K2In2Cr2O7 (P-3m1)

The starting structure is that of Rb2Sb2Al2O7 (P-3m1), with Sb replaced by Cr, Al replaced by In, and Rb replaced by K.

Method
VASP relaxed the atoms and the lattice in PBE+U, with PBE PAW potentials (O, K_sv, Cr_pv, In_d), a 520 eV cutoff, Gaussian smearing of 0.05 eV, U = 3.7 eV on Cr d and 4×4×3 k-points along the computed cell's own vectors. r2SCAN was run once at that geometry, with no U, from the same starting spins. Its potential for Cr has the 3p shell in the core. The spins are collinear and spin–orbit coupling is left out, so no moment has an orbital part. An atom's moment is the part within a sphere round it, so the atoms' moments needn't add up to the cell's. In a test, such moments on V to Ni lay typically 0.2 to 0.4 μB from measured ordered moments. In a test, a search of spin orders like the one below ended with antiparallel spins for three in four known antiferromagnets, and with parallel ones for seven in eight ferromagnets.

Computing times, on virtual CPUs of a shared server
Method | k-points | Work | Runs | Total CPU time
PBE+U (VASP) | 4×4×3 | 1 cell of 13 atoms, relaxed | 8 | 93 min
r2SCAN (VASP) | 4×4×3 | 1 cell of 13 atoms, fixed geometry | 1 | 25 min
A total includes any relaxation, mostly from another method's geometry, and further runs for band edges, spin states, other properties or references, whose cells and meshes can differ.

A machine-learned potential finds that the relaxed structure, once disturbed, distorts and gains about 95 meV per atom or more. The atoms moved far, or the cell changed much in shape, as it relaxed. So its bonds may not be those of the starting structure. The PBE+U formation energy is against the pure elements, each relaxed by the same method but with no U on Cr. It includes the fitted corrections of Wang et al. (2021) that the Materials Project uses: −0.687 eV for each O and −1.999 eV for each Cr. In a test on known compounds, such values lay typically 0.05 eV per atom from measured enthalpies, and over 0.18 in one case of ten. It doesn't show whether the crystal is stable against other compounds.

Structure
The crystal is trigonal (P-3m1). Its 13-atom cell in fractional coordinates:
a, b, c = 6.218, 6.218, 9.644 Å; α, β, γ = 90°, 90°, 120°
O 0.3409 0.1705 0.6934
O 0.1705 0.8295 0.3066
O 0.8295 0.1705 0.6934
O 0.8295 0.6591 0.6934
O 0.6591 0.8295 0.3066
O 0 0 0
O 0.1705 0.3409 0.3066
K 0.6667 0.3333 0.3837
K 0.3333 0.6667 0.6163
Cr 0.3333 0.6667 0.2666
Cr 0.6667 0.3333 0.7334
In 0 0 0.7935
In 0 0 0.2065

Spin moments in μB, in the same order of atoms:
PBE+U: 0.06 −0.06 0.06 0.06 −0.06 0.00 −0.06 0.00 0.00 2.90 −2.90 −0.02 0.02
r2SCAN: 0.04 −0.04 0.04 0.04 −0.04 0.00 −0.04 0.00 0.00 2.76 −2.76 −0.03 0.03

Results
Property | Method and value
Net spin moment of the 13-atom cell | PBE+U gives 0.00 μB, r2SCAN gives 0.00 μB
Formation energy | PBE+U gives −1.719 eV/atom
Volume | PBE+U gives 24.84 Å³ per atom

In PBE+U the state given has antiparallel spins that cancel, and a gap at the computed k-points. Its spins started with sizes of 4 μB on Cr. The crystal was first relaxed from a start with parallel spins, and two other patterns of signs were then tried at that geometry. The lower lay 3 meV per atom of Cr below the first state, so it was relaxed in its turn and is the one given. The first had parallel spins, with a net moment of 6.00 μB for this cell. So small a difference leaves the true order open. The relaxation kept the symmetry of the atoms and their starting spins. Any distortions of under 0.02 Å were then averaged out.